Relaxed structures: BaPb2C2O6F2

In BaPb2C2O6F2, one Pb atom in 8 was replaced by Cu or In. All runs used one cell of 52 atoms, in which the atoms and the lattice relaxed.

BaPb2C2O6F2 (R-3m), relaxed in r2SCAN+D3(BJ):
{"group": "R-3m", "cell": {"a": 5.158, "c": 23.343}, "sites": [["Ba", "3a", 0, 0, 0], ["C", "6c", 0, 0, 0.4296], ["F", "6c", 0, 0, 0.3103], ["O", "18h", 0.0456, 0.5228, 0.2362], ["Pb", "6c", 0, 0, 0.2155]]}

BaPb2C2O6F2 (R-3m), relaxed in rVV10:
{"group": "R-3m", "cell": {"a": 5.225, "c": 23.318}, "sites": [["Ba", "3a", 0, 0, 0], ["C", "6c", 0, 0, 0.4303], ["F", "6c", 0, 0, 0.3117], ["O", "18h", 0.0459, 0.5229, 0.2353], ["Pb", "6c", 0, 0, 0.2148]]}

Cu substituting for Pb in BaPb2C2O6F2 (R-3m), 1 in 8, spin-polarized, relaxed in r2SCAN+D3(BJ):
52
Lattice="5.1345 2.9741 -7.8155 -0.0407 -5.9492 -7.8432 -5.1216 2.9196 -7.8282" pbc="T T T"
O 0.989 -1.335 -18.179
C 2.278 -1.184 -18.076
O -2.121 -0.4 -18.076
O 1.049 2.028 -18.062
C -2.418 -1.657 -17.989
Cu -0.193 0.251 -18.008
O -1.123 2.027 -18.001
C -0.026 2.726 -18.016
O -0.05 3.993 -18.029
F 0.001 0.069 -15.934
Ba 0.073 -2.721 -15.669
Ba -2.485 1.338 -15.56
Ba 2.422 1.435 -15.601
F -2.452 -1.464 -15.13
F 2.508 -1.475 -15.124
F -0.045 2.885 -15.074
O -5.142 -1.373 -13.475
O -4.029 0.55 -13.385
O 4 0.606 -13.385
O -2.544 3.108 -13.364
O 0.002 -1.308 -13.241
C -0.002 -0.02 -13.225
O -1.114 0.618 -13.176
O 1.114 0.619 -13.208
Pb -2.64 -1.596 -12.9
Pb 2.614 -1.559 -12.879
Pb 0.026 3.059 -12.84
Pb 2.53 1.409 -10.67
Pb -0.003 -2.917 -10.61
Pb -2.485 1.35 -10.62
O 3.103 3.751 -10.272
O 1.48 -4.967 -10.196
O -2.369 -2.99 -10.132
O -1.441 3.433 -10.064
O -1.055 -0.662 -9.992
O 1.166 -0.702 -9.994
C 0.066 -0.036 -9.96
O 0.079 1.248 -9.993
F 2.668 1.539 -8.454
F 0.083 -3.138 -8.418
F -2.822 1.289 -8.433
Ba 5.098 2.939 -7.922
F 0.083 -0.133 -7.281
C -2.537 1.453 -5.707
O -3.646 2.105 -5.713
O -1.419 2.085 -5.702
C -0.022 -3.006 -5.616
O -2.552 0.171 -5.623
C 2.57 1.469 -5.627
O 1.461 2.111 -5.628
O 3.685 2.114 -5.644
Pb 0.005 0 -5.113

Cu substituting for Pb in BaPb2C2O6F2 (R-3m), 1 in 8, spin-polarized, relaxed in rVV10:
52
Lattice="5.1899 3.0408 -7.8146 -0.0679 -6.0248 -7.8379 -5.1841 2.9591 -7.8421" pbc="T T T"
O 1.002 -1.377 -18.204
C 2.303 -1.174 -18.131
O -2.185 -0.394 -18.109
O 1.051 2.118 -18.087
C -2.468 -1.672 -18.019
Cu -0.212 0.244 -18.041
O -1.147 2.061 -18.03
C -0.053 2.793 -18.041
F 0.008 0.075 -15.925
Ba 0.075 -2.704 -15.666
Ba -2.519 1.351 -15.553
Ba 2.412 1.456 -15.606
F -2.463 -1.438 -15.171
F 2.512 -1.44 -15.148
F -0.1 2.899 -15.116
O -5.224 -1.38 -13.477
O -4.097 0.564 -13.365
O 4.024 0.65 -13.355
O -2.589 3.175 -13.361
O -0.018 -1.302 -13.186
C -0.024 0.002 -13.171
O 1.105 0.649 -13.16
O -1.149 0.647 -13.123
Pb -2.702 -1.625 -12.892
Pb 2.637 -1.557 -12.845
Pb 0.011 3.137 -12.834
Pb 2.527 1.476 -10.683
Pb -0.005 -2.949 -10.627
Pb -2.53 1.362 -10.633
O 3.2 3.856 -10.343
O 1.481 -5.034 -10.213
O -2.44 -3.013 -10.212
O 5.075 1.114 -10.216
O -1.443 3.498 -10.102
O -1.072 -0.673 -9.971
O 1.177 -0.69 -9.982
O 0.053 1.27 -9.961
C 0.055 -0.029 -9.934
F 0.031 -3.228 -8.393
F -2.935 1.303 -8.416
F 2.66 1.706 -8.428
Ba 5.13 3.019 -7.932
F 0.123 -0.186 -7.304
C -2.574 1.473 -5.74
O -3.694 2.136 -5.732
O -1.441 2.11 -5.743
C -0.041 -3.036 -5.593
O -2.592 0.177 -5.648
C 2.585 1.511 -5.616
O 1.465 2.162 -5.607
O 3.715 2.163 -5.641
Pb -0.006 0.008 -5.101

In substituting for Pb in BaPb2C2O6F2 (R-3m), 1 in 8, spin-polarized, relaxed in r2SCAN+D3(BJ):
{"group": "R3m", "cell": {"a": 10.27, "c": 23.435}, "sites": [["Ba", "3a", 0, 0, 0.0015], ["Ba", "9b", 0.1674, 0.3347, 0.3322], ["C", "3a", 0, 0, 0.4284], ["C", "3a", 0, 0, 0.5682], ["C", "9b", 0.0063, 0.5032, 0.4304], ["C", "9b", 0.167, 0.3341, 0.905], ["F", "3a", 0, 0, 0.3094], ["F", "3a", 0, 0, 0.6881], ["F", "9b", 0.0011, 0.5006, 0.6903], ["F", "9b", 0.0038, 0.5019, 0.3103], ["In", "3a", 0, 0, 0.7765], ["O", "9b", 0.0722, 0.1445, 0.4294], ["O", "9b", 0.0949, 0.1898, 0.9061], ["O", "9b", 0.1446, 0.0723, 0.5674], ["O", "9b", 0.1951, 0.0976, 0.0979], ["O", "18c", 0.019, 0.2537, 0.7647], ["O", "18c", 0.0948, 0.4063, 0.903], ["Pb", "3a", 0, 0, 0.2149], ["Pb", "9b", 0.1676, 0.3353, 0.1181], ["Pb", "9b", 0.1692, 0.3384, 0.5486]]}

In substituting for Pb in BaPb2C2O6F2 (R-3m), 1 in 8, spin-polarized, relaxed in rVV10:
{"group": "R3m", "cell": {"a": 10.41, "c": 23.382}, "sites": [["Ba", "3a", 0, 0, 0.0015], ["Ba", "9b", 0.1679, 0.3357, 0.3321], ["C", "3a", 0, 0, 0.4286], ["C", "3a", 0, 0, 0.567], ["C", "9b", 0.0054, 0.5027, 0.4315], ["C", "9b", 0.167, 0.334, 0.9043], ["F", "3a", 0, 0, 0.3109], ["F", "3a", 0, 0, 0.6867], ["F", "9b", 0.0028, 0.5014, 0.6889], ["F", "9b", 0.0049, 0.5024, 0.3117], ["In", "3a", 0, 0, 0.7776], ["O", "9b", 0.0721, 0.1442, 0.4297], ["O", "9b", 0.095, 0.1899, 0.905], ["O", "9b", 0.1443, 0.0721, 0.5661], ["O", "9b", 0.1946, 0.0973, 0.099], ["O", "18c", 0.0197, 0.2549, 0.7658], ["O", "18c", 0.0949, 0.406, 0.9023], ["Pb", "3a", 0, 0, 0.2143], ["Pb", "9b", 0.1676, 0.3353, 0.1189], ["Pb", "9b", 0.1692, 0.3384, 0.5476]]}
